Computed properties of TaW2BC (Pmc21)

TaW2BC was derived from TaMo2B2 (P4/mbm) by replacing 50% of the B by C in an ordered pattern, then replacing Mo by W.

We optimised the atoms and lattice with plane-wave PBEsol in our DFT code, keeping the symmetry. We then ran the hybrid HSE06 (our DFT code) on the result. For comparison we relaxed it with the machine-learned potential MACE-MPA-0.

Computing times, on virtual CPUs of a shared AMD EPYC server
Method | k-points | One run
PBEsol (our DFT code) | 5×5×10 | 36 s on 1 CPU
r2SCAN (Quantum ESPRESSO) | 5×5×10 | not given
MN12-L (VASP) | 5×5×10 | not given
MN15-L (VASP) | 5×5×10 | not given
HSE06 (our DFT code) | 5×5×10 | 79 s on 4 CPUs
MACE-MPA-0 | n/a | under 1 s on 1 CPU
One run is the wall time to compute the 10-atom cell from scratch, at fixed geometry with those k-points, plus any analysis of its bands, orbitals and charges, which differs between methods.

The formation energy's elemental references include diamond-cubic C. HSE06 tends to make a metal's bands too wide and its moments too large, so a GGA is often nearer to measurement. The density of states is a broadened average over interpolated bands, and can be 20% or more from the value at the Fermi level itself.

The crystal is orthorhombic (Pmc21). Its primitive cell in fractional coordinates:
a, b, c = 6.223, 6.152, 3.021 Å; α, β, γ = 90°, 90°, 90°
B 0.357 0.859 0
B 0.857 0.641 0
C 0.6448 0.1458 0
C 0.1448 0.3542 0
W 0.1499 0.6407 0.5
W 0.8462 0.34 0.5
W 0.3462 0.16 0.5
W 0.6499 0.8593 0.5
Ta 0.002 0.0018 0
Ta 0.502 0.4982 0

Formation energy (eV/atom): PBEsol gives −0.034, MACE-MPA-0 gives −0.027
Volume per atom (Å³): PBEsol gives 11.56, MACE-MPA-0 gives 11.63
Bulk modulus (GPa): PBEsol gives 324, MACE-MPA-0 gives 346
Density of states at E_F (states/eV per atom): PBEsol gives 0.48, HSE06 gives 0.40
Shear modulus (GPa): PBEsol gives 119, MACE-MPA-0 gives 78
Debye temperature from elasticity (K): PBEsol gives 399, MACE-MPA-0 gives 325
Highest phonon at Γ (cm⁻¹): PBEsol gives 597, MACE-MPA-0 gives 531

It has no band gap in PBEsol, and the states at the Fermi level are mainly W d and Ta d. It has none in HSE06 either.

At 0 K, PBEsol finds no imaginary vibration at the zone centre.